Ho2Co3Zn12Si2 (R-3m)

The starting structure is that of Nd2Zn15Ge2 (R-3m), with Nd replaced by Ho, the Zn on one of its sites replaced by Co, and Ge replaced by Si.

VASP relaxed the atoms and the lattice in PBE, with PBE PAW potentials (Si, Co, Zn, Ho_3), a 520 eV cutoff, Gaussian smearing of 0.1 eV and 4×4×4 k-points along the computed cell's own vectors. The spins are collinear and spin–orbit coupling is left out, so no moment has an orbital part. An atom's moment is the part within a sphere round it, so the atoms' moments needn't add up to the cell's.

Computing times, on virtual CPUs of a shared Intel Xeon server
Method | k-points | Work | Runs | Total CPU time
PBE (VASP) | 4×4×4 | 1 cell of 19 atoms, relaxed | 3 | 2.4 h
A total includes any relaxation, mostly from another method's geometry, and further runs for band edges, spin states, other properties or references, whose cells and meshes can differ.

The 4f electrons of Ho are frozen in the core, as in Ho³⁺, so no computed moment includes theirs. By Hund's rules the free ion has 10 μB, from spin and orbit together, and a crystal's field can lower that. The PBE formation energy is against the pure elements, each relaxed by the same method, and has no fitted corrections. In a test on known compounds, such values lay typically 0.05 eV per atom from measured enthalpies, and over 0.18 in one case of ten. It doesn't show whether the crystal is stable against other compounds.

Net spin moment of the 19-atom cell, without the 4f electrons of Ho: PBE gives 0.00 μB
Formation energy: PBE gives −0.254 eV/atom
Volume: PBE gives 14.86 Å³ per atom

In PBE the state given has no atom with a moment of 0.1 μB or more, and no gap or one of under 0.1 eV. Its spins started with sizes of 2.5 μB on Co. The crystal was first relaxed from a start with parallel spins, and one other pattern of signs was then tried at that geometry. That ended with much the same moments as the first. An order that wasn't tried may lie lower. The relaxation kept the symmetry of the atoms and their starting spins. Any distortions of under 0.02 Å were then averaged out.

The crystal is trigonal (R-3m). Its 19-atom cell in JSON:
{"lattice_angstrom": [[4.3648, 2.52, 4.2782], [-4.3648, 2.52, 4.2782], [0.0, -5.0401, 4.2782]], "species": ["Si", "Si", "Co", "Co", "Co", "Zn", "Zn", "Zn", "Zn", "Zn", "Zn", "Zn", "Zn", "Zn", "Zn", "Zn", "Zn", "Ho", "Ho"], "fractional": [[0.1036, 0.1036, 0.1036], [0.8964, 0.8964, 0.8964], [0.0, 0.5, 0.0], [0.5, 0.0, 0.0], [0.0, 0.0, 0.5], [0.3008, 0.0, 0.6992], [0.0, 0.6992, 0.3008], [0.6992, 0.3008, 0.0], [0.6992, 0.0, 0.3008], [0.0, 0.3008, 0.6992], [0.3008, 0.6992, 0.0], [0.6526, 0.6526, 0.1507], [0.6526, 0.1507, 0.6526], [0.1507, 0.6526, 0.6526], [0.8493, 0.3474, 0.3474], [0.3474, 0.3474, 0.8493], [0.3474, 0.8493, 0.3474], [0.3322, 0.3322, 0.3322], [0.6678, 0.6678, 0.6678]]}

Spin moments in μB, without the 4f electrons of Ho, in the same order of atoms:
PBE: 0.00 0.00 0.00 0.00 0.00 0.00 0.00 0.00 0.00 0.00 0.00 0.00 0.00 0.00 0.00 0.00 0.00 0.00 0.00